Relaxed structures: PtAuSn8

Films of PtAuSn8 with (010) faces were cut to different thicknesses. Each has the bulk's composition, and bare surfaces. Indices refer to the conventional cell of the ordered crystal (C222). The in-plane lattice was held at the bulk's, and all atoms relaxed.

PtAuSn8 (C222), relaxed in PBE (GPAW):
{"group": "C222", "cell": {"a": 6.558, "b": 11.73, "c": 6.614}, "sites": [["Au", "2a", 0, 0, 0], ["Pt", "2c", 0, 0.5, 0.5], ["Sn", "8l", 0.1572, 0.3718, 0.1733], ["Sn", "8l", 0.1693, 0.1262, 0.6617]]}

The (010) surface of PtAuSn8 (C222), 17.6 Å film, relaxed in PBE (GPAW):
30
Lattice="6.613 0 0 0 6.5576 0 0 0 27.7652" pbc="T T F"
Sn 1.136 1.031 6.614
Sn 4.338 2.138 6.627
Sn 2.275 4.42 6.627
Sn 5.477 5.526 6.614
Au 0 3.279 8.132
Pt 3.306 0 8.189
Sn 5.515 1.012 9.513
Sn 2.266 2.206 9.498
Sn 4.347 4.351 9.498
Sn 1.098 5.546 9.513
Sn 2.259 1.11 12.428
Sn 5.491 2.249 12.395
Sn 1.122 4.309 12.395
Sn 4.354 5.448 12.428
Au 0 0 13.883
Pt 3.306 3.279 13.883
Sn 4.354 1.11 15.338
Sn 2.259 5.448 15.338
Sn 1.122 2.249 15.371
Sn 5.491 4.309 15.371
Sn 1.098 1.012 18.252
Sn 4.347 2.206 18.267
Sn 2.266 4.351 18.267
Sn 5.515 5.546 18.252
Pt 3.306 0 19.576
Au 0 3.279 19.633
Sn 2.275 2.138 21.138
Sn 4.338 4.42 21.138
Sn 5.477 1.031 21.151
Sn 1.136 5.526 21.151
